Relaxed structures: CuInSe2

Biaxial strain was applied to CuInSe2 in the (001) plane. Positive strain is tensile. The atoms and the rest of the lattice relaxed, so that the only stress is the imposed one.

CuInSe2 (I-42d), -1% biaxial strain in the (001) plane, relaxed in PBEsol (VASP):
{"group": "I-42d", "cell": {"a": 5.71, "c": 11.762}, "sites": [["Cu", "4a", 0, 0, 0], ["In", "4b", 0, 0, 0.5], ["Se", "8d", 0.2157, 0.75, 0.125]]}

CuInSe2 (I-42d), -0.5% biaxial strain in the (001) plane, relaxed in PBEsol (VASP):
{"group": "I-42d", "cell": {"a": 5.738, "c": 11.685}, "sites": [["Cu", "4a", 0, 0, 0], ["In", "4b", 0, 0, 0.5], ["Se", "8d", 0.216, 0.75, 0.125]]}

CuInSe2 (I-42d), +0.5% biaxial strain in the (001) plane, relaxed in PBEsol (VASP):
{"group": "I-42d", "cell": {"a": 5.796, "c": 11.529}, "sites": [["Cu", "4a", 0, 0, 0], ["In", "4b", 0, 0, 0.5], ["Se", "8d", 0.2167, 0.75, 0.125]]}

CuInSe2 (I-42d), +1% biaxial strain in the (001) plane, relaxed in PBEsol (VASP):
{"group": "I-42d", "cell": {"a": 5.825, "c": 11.451}, "sites": [["Cu", "4a", 0, 0, 0], ["In", "4b", 0, 0, 0.5], ["Se", "8d", 0.217, 0.75, 0.125]]}

CuInSe2 (I-42d), +1% biaxial strain in the (001) plane, other dimensions held, relaxed in PBEsol (VASP):
{"group": "I-42d", "cell": {"a": 5.825, "c": 11.607}, "sites": [["Cu", "4a", 0, 0, 0], ["In", "4b", 0, 0, 0.5], ["Se", "8d", 0.2171, 0.75, 0.125]]}
